Computed properties of Cd4Zn4Te3S5 (Cm)

Cd4Zn4Te3S5 was built from HgZnTe2 (P3m1; itself made from ZnTe by substitution) by replacing Hg by Cd, then replacing 62.5% of the Te by S in an ordered pattern.

Structure relaxed by PBEsol in the program VASP. Also run on that structure: the hybrid HSE06 (VASP).

Computing times, on virtual CPUs of a shared Intel Xeon server
Method | k-points | One run
PBEsol (VASP) | 6×6×6 | 3.2 min on 12 CPUs
r2SCAN (VASP) | 6×6×6 | 9 min on 16 CPUs
r2SCAN-L (VASP) | 6×6×6 | 4.9 min on 16 CPUs
HSE06 (VASP) | 3×3×3 | 13 min on 16 CPUs
One run is the wall time to compute the 16-atom cell from scratch, at fixed geometry with those k-points, plus any analysis of its bands, orbitals and charges, which differs between methods.

Spin-orbit coupling is left out of the properties listed below, though the crystal holds Te. The formation energy's elemental references include the S8 molecule.

Band gap (eV): PBEsol gives 0.51, HSE06 gives 1.56
Formation energy (eV/atom): PBEsol gives −0.535
Volume per atom (Å³): PBEsol gives 25.09

In PBEsol the gap is direct in this ordered cell; the valence edge is mainly Te p; the conduction edge is mainly S s, Cd s and Zn s. The machine-learned potential PET-MAD-S 1.6+D3(BJ) disagrees on the formation energy, giving −0.743 eV/atom. The hybrid DD-RSH-CAM in the program VASP has no result, as it needs a permittivity, and no sound one was reached.

At 0 K, the machine-learned potential PET-MAD-S 1.6+D3(BJ) finds no imaginary vibration in a supercell of 32 atoms. Its PBEsol energy of mixing from CdZnTe2 and CdZnS2 in the P3m1 structure is +31 meV/atom.

data_Cd4Zn4Te3S5
_symmetry_space_group_name_H-M 'Cm'
_symmetry_Int_Tables_number 8
_cell_length_a 28.156
_cell_length_b 4.135
_cell_length_c 7.129
_cell_angle_alpha 90
_cell_angle_beta 104.66
_cell_angle_gamma 90
loop_
_atom_site_label
_atom_site_fract_x
_atom_site_fract_y
_atom_site_fract_z
Zn1 0.748 0 0.055
Zn2 0.2564 0 0.619
Zn3 0.8645 0 0.5564
Zn4 0.3792 0 0.0227
S1 0.599 0 0.9302
S2 0.0896 0 0.4226
Te1 0.7247 0 0.3954
S3 0.2222 0 0.8869
Te2 0.8439 0 0.1705
S4 0.3425 0 0.6858
Te3 0.9602 0 0.6339
S5 0.4647 0 0.1224
Cd1 0.5077 0 0.8527
Cd2 0.9964 0 0.3134
Cd3 0.6231 0 0.2983
Cd4 0.1279 0 0.7848